Relaxed structures: Rh4Ni

One point defect at a time was put into Rh4Ni: Rh vacancy; Ni-on-Rh antisite. The perfect cell has 30 atoms. Its lattice was held, and the atoms relaxed.

A neutral Rh vacancy in Rh4Ni (I4/m), 30-atom cell, relaxed in r2SCAN:
29
Lattice="-2.9629 -2.9629 5.611 2.9629 2.9629 5.611 -5.9257 5.9257 0" pbc="T T T"
Rh -4.16 5.369 1.828
Rh -1.761 0.593 1.869
Ni -2.964 2.971 1.875
Rh -1.19 2.352 3.725
Rh -2.367 4.729 3.734
Rh -3.574 7.119 3.727
Rh -2.333 -1.21 3.768
Rh -3.559 1.205 3.752
Rh -4.75 3.587 3.753
Ni -5.93 5.892 3.769
Ni -2.952 -2.941 5.611
Rh -4.16 -0.588 5.611
Rh -1.735 0.537 5.611
Rh 0.59 1.739 5.611
Rh -5.352 1.803 5.611
Ni -2.949 2.952 5.611
Rh -0.6 4.164 5.611
Rh -4.184 5.307 5.611
Rh -1.767 6.539 5.611
Rh -2.333 -1.21 7.454
Rh -3.559 1.205 7.47
Rh -1.19 2.352 7.497
Rh -4.75 3.587 7.469
Rh -2.367 4.729 7.488
Ni -5.93 5.892 7.453
Rh -3.574 7.119 7.495
Ni -2.964 2.971 9.347
Rh -1.761 0.593 9.353
Rh -4.16 5.369 9.394

A neutral Rh vacancy in Rh4Ni (I4/m), 30-atom cell, relaxed in PBEsol:
29
Lattice="-2.9487 -2.9487 5.5827 2.9487 2.9487 5.5827 -5.8975 5.8975 0" pbc="T T T"
Rh -4.138 5.342 1.82
Rh -1.755 0.59 1.861
Ni -2.952 2.957 1.865
Rh -2.326 -1.204 3.748
Rh -3.541 1.197 3.733
Rh -1.181 2.342 3.706
Rh -4.725 3.568 3.731
Rh -2.356 4.708 3.715
Ni -5.901 5.868 3.745
Rh -3.554 7.085 3.709
Ni -2.942 -2.93 5.583
Rh -4.141 -0.584 5.583
Rh -1.729 0.538 5.583
Rh 0.589 1.734 5.583
Rh -5.326 1.797 5.583
Ni -2.936 2.937 5.583
Rh -0.597 4.141 5.583
Rh -4.161 5.282 5.583
Rh -1.762 6.505 5.583
Rh -2.326 -1.204 7.417
Rh -3.541 1.197 7.432
Rh -4.725 3.568 7.435
Ni -5.901 5.868 7.42
Rh -1.181 2.342 7.46
Rh -2.356 4.708 7.451
Rh -3.554 7.085 7.456
Rh -1.755 0.59 9.305
Ni -2.952 2.957 9.3
Rh -4.138 5.342 9.345

A neutral Ni-on-Rh antisite in Rh4Ni (I4/m), 30-atom cell, relaxed in r2SCAN:
30
Lattice="-2.9629 -2.9629 5.611 2.9629 2.9629 5.611 -5.9257 5.9257 0" pbc="T T T"
Rh -1.761 0.601 1.87
Ni -2.969 2.965 1.877
Rh -4.164 5.334 1.858
Rh -3.562 1.202 3.747
Rh -1.186 2.355 3.728
Rh -2.366 4.725 3.736
Ni -5.926 5.916 3.749
Rh -3.571 7.12 3.738
Rh -2.34 -1.202 3.761
Rh -4.753 3.578 3.754
Ni -2.954 -2.952 5.611
Rh -4.164 -0.588 5.611
Rh -1.742 0.577 5.611
Rh -5.34 1.781 5.611
Rh 0.604 1.765 5.611
Ni -2.952 2.952 5.611
Ni -6.523 4.158 5.611
Rh -0.602 4.161 5.611
Rh -4.173 5.318 5.611
Rh -1.773 6.526 5.611
Rh -2.34 -1.202 7.461
Rh -3.562 1.202 7.475
Rh -1.186 2.355 7.494
Rh -4.753 3.578 7.468
Rh -2.366 4.725 7.486
Ni -5.926 5.916 7.473
Rh -3.571 7.12 7.484
Ni -2.969 2.965 9.345
Rh -1.761 0.601 9.352
Rh -4.164 5.334 9.365

A neutral Ni-on-Rh antisite in Rh4Ni (I4/m), 30-atom cell, relaxed in PBEsol:
30
Lattice="-2.9487 -2.9487 5.5827 2.9487 2.9487 5.5827 -5.8975 5.8975 0" pbc="T T T"
Rh -4.141 5.31 1.848
Rh -1.755 0.597 1.861
Ni -2.955 2.951 1.867
Rh -2.333 -1.196 3.739
Rh -3.544 1.194 3.728
Rh -1.179 2.345 3.71
Rh -4.727 3.559 3.733
Rh -2.355 4.704 3.717
Ni -5.898 5.889 3.729
Rh -3.552 7.085 3.719
Ni -2.942 -2.939 5.583
Rh -4.144 -0.585 5.583
Rh -1.738 0.574 5.583
Rh -5.315 1.774 5.583
Rh 0.6 1.757 5.583
Ni -2.938 2.939 5.583
Ni -6.491 4.137 5.583
Rh -0.598 4.139 5.583
Rh -4.149 5.294 5.583
Rh -1.766 6.494 5.583
Rh -2.333 -1.196 7.426
Rh -3.544 1.194 7.437
Rh -4.727 3.559 7.433
Rh -2.355 4.704 7.448
Ni -5.898 5.889 7.437
Rh -3.552 7.085 7.447
Rh -1.179 2.345 7.455
Rh -1.755 0.597 9.305
Ni -2.955 2.951 9.299
Rh -4.141 5.31 9.317
